Relaxed structures: HfZrSe3Te

One point defect at a time was put into HfZrSe3Te: Se vacancy (site 1 of 3); Zr vacancy; Hf vacancy. The perfect cell has 36 atoms. Its lattice was held, and the atoms relaxed.

HfZrSe3Te (P-3m1), relaxed in r2SCAN+D3(BJ):
{"group": "P-3m1", "cell": {"a": 3.81, "c": 25.487}, "sites": [["Hf", "2c", 0, 0, 0.1208], ["Se", "2d", "1/3", "2/3", 0.0607], ["Se", "2d", "1/3", "2/3", 0.5594], ["Se", "2d", "1/3", "2/3", 0.819], ["Te", "2d", "1/3", "2/3", 0.3074], ["Zr", "2c", 0, 0, 0.3815]]}

HfZrSe3Te (P-3m1), relaxed in rVV10:
{"group": "P-3m1", "cell": {"a": 3.849, "c": 25.496}, "sites": [["Hf", "2c", 0, 0, 0.1206], ["Se", "2d", "1/3", "2/3", 0.1821], ["Se", "2d", "1/3", "2/3", 0.4414], ["Se", "2d", "1/3", "2/3", 0.9407], ["Te", "2d", "1/3", "2/3", 0.6941], ["Zr", "2c", 0, 0, 0.3813]]}

HfZrSe3Te (P-3m1), relaxed in r2SCAN+D3(BJ)-ATM:
{"group": "P-3m1", "cell": {"a": 3.816, "c": 25.653}, "sites": [["Hf", "2c", 0, 0, 0.1209], ["Se", "2d", "1/3", "2/3", 0.1806], ["Se", "2d", "1/3", "2/3", 0.4401], ["Se", "2d", "1/3", "2/3", 0.9387], ["Te", "2d", "1/3", "2/3", 0.6921], ["Zr", "2c", 0, 0, 0.3815]]}

A neutral Se vacancy (site 1 of 3) in HfZrSe3Te (P-3m1), 36-atom cell, relaxed in r2SCAN+D3(BJ):
{"group": "P31m", "cell": {"a": 6.6, "c": 25.487}, "sites": [["Hf", "3c", 0, 0.6112, 0.1247], ["Hf", "3c", 0, 0.6666, 0.8791], ["Se", "1a", 0, 0, 0.5593], ["Se", "1a", 0, 0, 0.8191], ["Se", "2b", "1/3", "2/3", 0.0589], ["Se", "2b", "1/3", "2/3", 0.5593], ["Se", "2b", "1/3", "2/3", 0.8191], ["Se", "3c", 0, 0.2975, 0.1799], ["Se", "3c", 0, 0.3328, 0.9396], ["Se", "3c", 0, 0.3333, 0.4402], ["Te", "1a", 0, 0, 0.3074], ["Te", "2b", "1/3", "2/3", 0.3068], ["Te", "3c", 0, 0.3333, 0.6925], ["Zr", "3c", 0, 0.6664, 0.3812], ["Zr", "3c", 0, 0.6667, 0.6184]]}

A neutral Se vacancy (site 1 of 3) in HfZrSe3Te (P-3m1), 36-atom cell, relaxed in rVV10:
{"group": "P31m", "cell": {"a": 6.666, "c": 25.496}, "sites": [["Hf", "3c", 0, 0.6117, 0.1239], ["Hf", "3c", 0, 0.6666, 0.8794], ["Se", "1a", 0, 0, 0.5585], ["Se", "1a", 0, 0, 0.818], ["Se", "2b", "1/3", "2/3", 0.0568], ["Se", "2b", "1/3", "2/3", 0.5585], ["Se", "2b", "1/3", "2/3", 0.8181], ["Se", "3c", 0, 0.2987, 0.1807], ["Se", "3c", 0, 0.3325, 0.9411], ["Se", "3c", 0, 0.3332, 0.4412], ["Te", "1a", 0, 0, 0.3061], ["Te", "2b", "1/3", "2/3", 0.3054], ["Te", "3c", 0, 0.3333, 0.6941], ["Zr", "3c", 0, 0.6662, 0.3811], ["Zr", "3c", 0, 0.6667, 0.6187]]}

A neutral Se vacancy (site 1 of 3) in HfZrSe3Te (P-3m1), 36-atom cell, relaxed in r2SCAN+D3(BJ)-ATM:
{"group": "P31m", "cell": {"a": 6.61, "c": 25.653}, "sites": [["Hf", "3c", 0, 0.6108, 0.1249], ["Hf", "3c", 0, 0.6666, 0.879], ["Se", "1a", 0, 0, 0.5597], ["Se", "1a", 0, 0, 0.8195], ["Se", "2b", "1/3", "2/3", 0.0594], ["Se", "2b", "1/3", "2/3", 0.5597], ["Se", "2b", "1/3", "2/3", 0.8195], ["Se", "3c", 0, 0.2972, 0.1796], ["Se", "3c", 0, 0.3329, 0.9391], ["Se", "3c", 0, 0.3333, 0.4398], ["Te", "1a", 0, 0, 0.3078], ["Te", "2b", "1/3", "2/3", 0.3073], ["Te", "3c", 0, 0.3333, 0.692], ["Zr", "3c", 0, 0.6664, 0.3812], ["Zr", "3c", 0, 0.6667, 0.6184]]}

A neutral Zr vacancy in HfZrSe3Te (P-3m1), 36-atom cell, relaxed in r2SCAN+D3(BJ):
{"group": "P31m", "cell": {"a": 6.6, "c": 25.487}, "sites": [["Hf", "1a", 0, 0, 0.1119], ["Hf", "1a", 0, 0, 0.8769], ["Hf", "2b", "1/3", "2/3", 0.1127], ["Hf", "2b", "1/3", "2/3", 0.8769], ["Se", "3c", 0, 0.3334, 0.817], ["Se", "3c", 0, 0.3339, 0.5636], ["Se", "3c", 0, 0.3344, 0.0526], ["Se", "3c", 0, 0.6667, 0.9367], ["Se", "3c", 0, 0.6684, 0.1722], ["Se", "3c", 0, 0.6792, 0.4484], ["Te", "3c", 0, 0.4598, 0.3074], ["Te", "3c", 0, 0.667, 0.6963], ["Zr", "1a", 0, 0, 0.6216], ["Zr", "2b", "1/3", "2/3", 0.4013], ["Zr", "2b", "1/3", "2/3", 0.6219]]}

A neutral Zr vacancy in HfZrSe3Te (P-3m1), 36-atom cell, relaxed in rVV10:
{"group": "P31m", "cell": {"a": 6.666, "c": 25.496}, "sites": [["Hf", "1a", 0, 0, 0.1123], ["Hf", "1a", 0, 0, 0.8772], ["Hf", "2b", "1/3", "2/3", 0.1132], ["Hf", "2b", "1/3", "2/3", 0.8773], ["Se", "3c", 0, 0.3334, 0.816], ["Se", "3c", 0, 0.3342, 0.5623], ["Se", "3c", 0, 0.3344, 0.0518], ["Se", "3c", 0, 0.6667, 0.9382], ["Se", "3c", 0, 0.6685, 0.1738], ["Se", "3c", 0, 0.6827, 0.4483], ["Te", "3c", 0, 0.4573, 0.306], ["Te", "3c", 0, 0.6671, 0.6974], ["Zr", "1a", 0, 0, 0.6214], ["Zr", "2b", "1/3", "2/3", 0.4009], ["Zr", "2b", "1/3", "2/3", 0.6218]]}

A neutral Zr vacancy in HfZrSe3Te (P-3m1), 36-atom cell, relaxed in r2SCAN+D3(BJ)-ATM:
{"group": "P31m", "cell": {"a": 6.61, "c": 25.653}, "sites": [["Hf", "1a", 0, 0, 0.1119], ["Hf", "1a", 0, 0, 0.8769], ["Hf", "2b", "1/3", "2/3", 0.1126], ["Hf", "2b", "1/3", "2/3", 0.8769], ["Se", "3c", 0, 0.3334, 0.8173], ["Se", "3c", 0, 0.3339, 0.564], ["Se", "3c", 0, 0.3343, 0.0529], ["Se", "3c", 0, 0.6667, 0.9362], ["Se", "3c", 0, 0.6682, 0.1718], ["Se", "3c", 0, 0.6779, 0.4484], ["Te", "3c", 0, 0.4611, 0.3078], ["Te", "3c", 0, 0.667, 0.6958], ["Zr", "1a", 0, 0, 0.6216], ["Zr", "2b", "1/3", "2/3", 0.4014], ["Zr", "2b", "1/3", "2/3", 0.6219]]}

A neutral Hf vacancy in HfZrSe3Te (P-3m1), 36-atom cell, relaxed in r2SCAN+D3(BJ):
{"group": "P31m", "cell": {"a": 6.6, "c": 25.487}, "sites": [["Hf", "1a", 0, 0, 0.1149], ["Hf", "2b", "1/3", "2/3", 0.1152], ["Hf", "2b", "1/3", "2/3", 0.8757], ["Se", "3c", 0, 0.3309, 0.8182], ["Se", "3c", 0, 0.3329, 0.567], ["Se", "3c", 0, 0.3337, 0.0551], ["Se", "3c", 0, 0.6667, 0.442], ["Se", "3c", 0, 0.667, 0.1757], ["Se", "3c", 0, 0.6711, 0.9314], ["Te", "3c", 0, 0.3333, 0.3084], ["Te", "3c", 0, 0.6658, 0.701], ["Zr", "1a", 0, 0, 0.3828], ["Zr", "1a", 0, 0, 0.6266], ["Zr", "2b", "1/3", "2/3", 0.3827], ["Zr", "2b", "1/3", "2/3", 0.6264]]}

A neutral Hf vacancy in HfZrSe3Te (P-3m1), 36-atom cell, relaxed in rVV10:
{"group": "P31m", "cell": {"a": 6.666, "c": 25.496}, "sites": [["Hf", "1a", 0, 0, 0.1155], ["Hf", "2b", "1/3", "2/3", 0.1159], ["Hf", "2b", "1/3", "2/3", 0.8769], ["Se", "3c", 0, 0.3317, 0.8176], ["Se", "3c", 0, 0.3329, 0.5648], ["Se", "3c", 0, 0.3339, 0.0545], ["Se", "3c", 0, 0.6667, 0.4426], ["Se", "3c", 0, 0.667, 0.1777], ["Se", "3c", 0, 0.6713, 0.934], ["Te", "3c", 0, 0.3333, 0.3064], ["Te", "3c", 0, 0.6657, 0.7014], ["Zr", "1a", 0, 0, 0.3822], ["Zr", "1a", 0, 0, 0.6253], ["Zr", "2b", "1/3", "2/3", 0.3822], ["Zr", "2b", "1/3", "2/3", 0.6252]]}

A neutral Hf vacancy in HfZrSe3Te (P-3m1), 36-atom cell, relaxed in r2SCAN+D3(BJ)-ATM:
{"group": "P31m", "cell": {"a": 6.61, "c": 25.653}, "sites": [["Hf", "1a", 0, 0, 0.1147], ["Hf", "2b", "1/3", "2/3", 0.115], ["Hf", "2b", "1/3", "2/3", 0.8755], ["Se", "3c", 0, 0.3314, 0.8184], ["Se", "3c", 0, 0.3329, 0.5679], ["Se", "3c", 0, 0.3337, 0.0554], ["Se", "3c", 0, 0.6667, 0.4415], ["Se", "3c", 0, 0.667, 0.1751], ["Se", "3c", 0, 0.6705, 0.9308], ["Te", "3c", 0, 0.3333, 0.3089], ["Te", "3c", 0, 0.6659, 0.7008], ["Zr", "1a", 0, 0, 0.3828], ["Zr", "1a", 0, 0, 0.6269], ["Zr", "2b", "1/3", "2/3", 0.3828], ["Zr", "2b", "1/3", "2/3", 0.6267]]}
